Computed properties of Y2ScTi3Pt3 (Amm2)

This crystal was derived from ScTiNi (P-62m) by replacing Ni by Pt, then replacing 66.7% of the Sc by Y in an ordered pattern.

Our DFT code relaxed the cell in r2SCAN, with our DFT code's soft PAW datasets, plane waves to 500 eV, Gaussian smearing of 0.1 eV. That geometry also served for the hybrid HSE06 (our DFT code). A copy was also relaxed with PBEsol (VASP) and rVV10+SOC (our DFT code).

Computing times, on virtual CPUs of a shared AMD EPYC server
Method | k-points | One run
r2SCAN (our DFT code) | 6×6×8 | 2.3 min on 1 CPU
r2SCAN (VASP) | 6×6×8 | not given
PBEsol (VASP) | 6×6×8 | not given
rVV10+SOC (our DFT code) | 6×6×8 | 3.1 min on 2 CPUs
mBEEF (VASP) | 6×6×8 | not given
HSE06 (our DFT code) | 6×6×8 | 4.3 min on 8 CPUs
One run is the wall time to compute the 9-atom cell from scratch, at fixed geometry with those k-points, plus any analysis of its bands, orbitals and charges, which differs between methods.

HSE06 tends to make a metal's bands too wide and its moments too large, so a GGA is often nearer to measurement. The density of states is a broadened average over interpolated bands, and can be 20% or more from the value at the Fermi level itself.

The crystal is orthorhombic (Amm2). Its primitive cell in extended XYZ format, in Å:
9
Lattice="6.8589 0 0 -3.4295 5.7361 0 0 0 4.563" pbc="T T T"
Y -1.982 3.348 0
Y 1.448 2.388 0
Sc 4.022 0 0
Ti -0.849 1.422 2.281
Ti 1.754 0 2.281
Ti 2.581 4.314 2.281
Pt 6.684 0 0
Pt 3.46 1.864 2.281
Pt 0.03 3.872 2.281

Formation energy (eV/atom): r2SCAN gives −0.905, PBEsol gives −0.810, rVV10+SOC gives −0.787
Volume per atom (Å³): r2SCAN gives 19.95, PBEsol gives 19.35, rVV10+SOC gives 20.34
Density of states within 0.4 eV of E_F (states/eV per atom): r2SCAN gives 0.91, HSE06 gives 0.60, PBEsol gives 1.04, rVV10+SOC gives 1.10

It has no band gap in r2SCAN. It has none in HSE06 either.

At 0 K, the machine-learned potential SevenNet-l3i5 finds no imaginary vibration in a supercell of 72 atoms.